Relaxed structures: Sn4S3Se4Te

The amount of As in Sn4S3Se4Te was varied, by putting it in place of one S atom (site 2 of 3) in cells of 36 and 24 atoms. In each cell the atoms and the lattice relaxed.

Sn4S3Se4Te (P3m1), relaxed in LDA (CP2K):
{"group": "P3m1", "cell": {"a": 3.763, "c": 23.645}, "sites": [["S", "1b", "1/3", "2/3", 0.4957], ["S", "1b", "1/3", "2/3", 0.7377], ["S", "1c", "2/3", "1/3", 0.136], ["Se", "1a", 0, 0, 0.3801], ["Se", "1b", "1/3", "2/3", 0.0083], ["Se", "1b", "1/3", "2/3", 0.2463], ["Se", "1c", "2/3", "1/3", 0.6229], ["Sn", "1a", 0, 0, 0.0756], ["Sn", "1a", 0, 0, 0.5566], ["Sn", "1c", "2/3", "1/3", 0.3135], ["Sn", "1c", "2/3", "1/3", 0.7983], ["Te", "1a", 0, 0, 0.8789]]}

As substituting for S (site 2 of 3) in Sn4S3Se4Te (P3m1), 11.1% As, relaxed in r2SCAN+D3(BJ) (VASP):
{"group": "P31m", "cell": {"a": 6.606, "c": 24.354}, "sites": [["As", "1a", 0, 0, 0.4922], ["S", "1a", 0, 0, 0.7394], ["S", "2b", "1/3", "2/3", 0.4963], ["S", "2b", "1/3", "2/3", 0.7392], ["S", "3c", 0, 0.3334, 0.1319], ["Se", "1a", 0, 0, 0.009], ["Se", "1a", 0, 0, 0.2531], ["Se", "2b", "1/3", "2/3", 0.0089], ["Se", "2b", "1/3", "2/3", 0.2533], ["Se", "3c", 0, 0.3372, 0.6198], ["Se", "3c", 0, 0.6679, 0.3831], ["Sn", "3c", 0, 0.3324, 0.3183], ["Sn", "3c", 0, 0.3335, 0.7974], ["Sn", "3c", 0, 0.661, 0.5541], ["Sn", "3c", 0, 0.6666, 0.0739], ["Te", "3c", 0, 0.667, 0.875]]}

As substituting for S (site 2 of 3) in Sn4S3Se4Te (P3m1), 11.1% As, relaxed in rev-vdW-DF2 (VASP):
{"group": "P31m", "cell": {"a": 6.655, "c": 23.917}, "sites": [["As", "1a", 0, 0, 0.4871], ["S", "1a", 0, 0, 0.7359], ["S", "2b", "1/3", "2/3", 0.4931], ["S", "2b", "1/3", "2/3", 0.7356], ["S", "3c", 0, 0.3335, 0.1355], ["Se", "1a", 0, 0, 0.0076], ["Se", "1a", 0, 0, 0.251], ["Se", "2b", "1/3", "2/3", 0.0076], ["Se", "2b", "1/3", "2/3", 0.2513], ["Se", "3c", 0, 0.3372, 0.6212], ["Se", "3c", 0, 0.6689, 0.3863], ["Sn", "3c", 0, 0.3317, 0.3187], ["Sn", "3c", 0, 0.3337, 0.7961], ["Sn", "3c", 0, 0.6616, 0.5533], ["Sn", "3c", 0, 0.6666, 0.0752], ["Te", "3c", 0, 0.6673, 0.8782]]}

As substituting for S (site 2 of 3) in Sn4S3Se4Te (P3m1), 11.1% As, relaxed in LDA (CP2K):
{"group": "P31m", "cell": {"a": 6.558, "c": 23.192}, "sites": [["As", "1a", 0, 0, 0.4859], ["S", "1a", 0, 0, 0.7338], ["S", "2b", "1/3", "2/3", 0.4916], ["S", "2b", "1/3", "2/3", 0.7335], ["S", "3c", 0, 0.3336, 0.1385], ["Se", "1a", 0, 0, 0.009], ["Se", "1a", 0, 0, 0.2498], ["Se", "2b", "1/3", "2/3", 0.0089], ["Se", "2b", "1/3", "2/3", 0.2503], ["Se", "3c", 0, 0.3366, 0.6212], ["Se", "3c", 0, 0.6693, 0.3866], ["Sn", "3c", 0, 0.3313, 0.3184], ["Sn", "3c", 0, 0.3336, 0.7952], ["Sn", "3c", 0, 0.6628, 0.5529], ["Sn", "3c", 0, 0.6665, 0.0771], ["Te", "3c", 0, 0.6671, 0.8776]]}

As substituting for S (site 2 of 3) in Sn4S3Se4Te (P3m1), 16.7% As, relaxed in r2SCAN+D3(BJ) (VASP):
24
Lattice="0 3.2966 1.9033 0 -3.2966 1.9033 48.8959 0 0" pbc="T T T"
Sn 1.958 0 0
Se 9.568 0 0
Sn 13.403 0 0
Te 21.257 0 0
Sn 26.107 0 0
Se 33.676 0 0
Sn 38.133 0 0
Te 46.022 0 0
Se 0.377 -1.099 1.903
Se 6.335 -1.099 1.903
As 11.697 -1.099 1.903
S 17.943 -1.099 1.903
Se 24.523 -1.099 1.903
Se 30.516 -1.099 1.903
S 36.71 -1.099 1.903
S 42.717 -1.099 1.903
S 3.379 1.099 1.903
Sn 7.909 1.099 1.903
Se 15.015 1.099 1.903
Sn 19.368 1.099 1.903
S 27.523 1.099 1.903
Sn 32.1 1.099 1.903
Se 39.704 1.099 1.903
Sn 44.139 1.099 1.903

As substituting for S (site 2 of 3) in Sn4S3Se4Te (P3m1), 16.7% As, relaxed in rev-vdW-DF2 (VASP) (doubtful: this method may have relaxed the cell to another structure than the given one):
24
Lattice="0 3.3278 1.9213 0 -3.3278 1.9213 48.4352 0 0" pbc="T T T"
Sn 1.827 0 0
Se 9.716 0 0
Sn 13.534 0 0
Te 21.281 0 0
Sn 25.986 0 0
Se 33.402 0 0
Sn 37.714 0 0
Te 45.542 0 0
Se 0.217 -1.109 1.921
Se 6.03 -1.109 1.921
As 11.265 -1.109 1.921
S 17.893 -1.109 1.921
Se 24.366 -1.109 1.921
Se 30.189 -1.109 1.921
S 36.265 -1.109 1.921
S 42.161 -1.109 1.921
S 3.278 1.109 1.921
Sn 7.603 1.109 1.921
Se 15.131 1.109 1.921
Sn 19.35 1.109 1.921
S 27.426 1.109 1.921
Sn 31.802 1.109 1.921
Se 39.311 1.109 1.921
Sn 43.605 1.109 1.921

As substituting for S (site 2 of 3) in Sn4S3Se4Te (P3m1), 16.7% As, relaxed in LDA (CP2K) (doubtful: this method may have relaxed the cell to another structure than the given one):
24
Lattice="0 3.2733 1.8899 0 -3.2733 1.8899 46.804 0 0" pbc="T T T"
Sn 1.856 0 0
Se 9.281 0 0
Sn 12.953 0 0
Te 20.499 0 0
Sn 25.139 0 0
Se 32.294 0 0
Sn 36.438 0 0
Te 44.017 0 0
Se 0.28 -1.091 1.89
Se 5.908 -1.091 1.89
As 11.019 -1.091 1.89
S 17.168 -1.091 1.89
Se 23.553 -1.091 1.89
Se 29.141 -1.091 1.89
S 35.002 -1.091 1.89
S 40.694 -1.091 1.89
S 3.291 1.091 1.89
Sn 7.462 1.091 1.89
Se 14.529 1.091 1.89
Sn 18.609 1.091 1.89
S 26.562 1.091 1.89
Sn 30.727 1.091 1.89
Se 38 1.091 1.89
Sn 42.122 1.091 1.89
